Tetragonal PdRh2Zn from first principles

PdRh2Zn was modelled from IrRh2Zn (I-4m2) by replacing Ir by Pd.

Structure relaxed by r2SCAN in our DFT code. Relaxed separately: the hybrid HSE06 (our DFT code).

Computing times, on virtual CPUs of a shared AMD EPYC server
Method | k-points | One run
r2SCAN (our DFT code) | 13×13×13 | 78 s on 1 CPU
SCAN+rVV10 (VASP) | 13×13×13 | not given
LAK (VASP) | 13×13×13 | not given
HSE06 (our DFT code) | 11×11×11 | 49 s on 8 CPUs
HISS (our DFT code) | 11×11×11 | 44 s on 8 CPUs
One run is the wall time to compute the 4-atom cell from scratch, at fixed geometry with those k-points, plus any analysis of its bands, orbitals and charges, which differs between methods.

The plasma energy is the unscreened one, from the bands' slopes on the Fermi surface, which was sampled on a fine grid of its own, and not on the k-mesh. It is not the plasmon's energy, which is shifted by transitions between bands. Among metals that have been measured, Drude fits to optical data mostly come within 10% of such values for simple and noble metals. They are up to about 40% lower for transition metals and their compounds, and lower still for strongly correlated ones. The mean over directions is a root mean square, and can be far from the value in any one direction: here the values in the basal plane and along c differ by a factor of up to 1.6. The resistivity is only the part that phonons cause in a perfect, ordered crystal, by the Boltzmann equation with harmonic phonons and no thermal expansion. In tests, half of 74 compounds measured 1.1 to 2 times r2SCAN's value, or 1.2 to 2.1 times PBEsol's, in part from their defects. A quarter measured more, carbides often several times as much, and a few about a third less than was computed. The mean over directions is the inverse of the mean conductivity, and is near a polycrystal's value. HSE06 tends to make a metal's bands too wide and its moments too large, so a GGA is often nearer to measurement.

The crystal is tetragonal, I-4m2 (No. 119), with a = 3.825 Å, c = 7.590 Å. Its sites are Zn 2c (0, 1/2, 1/4); Rh 2a (0, 0, 0), 2d (1/2, 0, 1/4); Pd 2b (0, 0, 1/2).

Property | Method and value
Formation energy (eV/atom) | r2SCAN gives −0.193, HSE06 gives −0.268
Volume per atom (Å³) | r2SCAN gives 13.88, HSE06 gives 13.85
Resistivity from phonons at 300 K (mean over directions), in μΩ cm | r2SCAN gives 32.4
Drude plasma energy (mean over directions), in eV | r2SCAN gives 3.56

It has no band gap in r2SCAN, and the states at the Fermi level are mainly Rh d. It has none in HSE06 or HISS either. With a finer grid through the Fermi surface, r2SCAN gives a Drude plasma energy (mean over directions) of 3.48 eV. The machine-learned potential SevenNet-0 has no result, as it relaxes the crystal to another structure.

At 0 K, r2SCAN finds no imaginary vibration in a supercell of 500 atoms.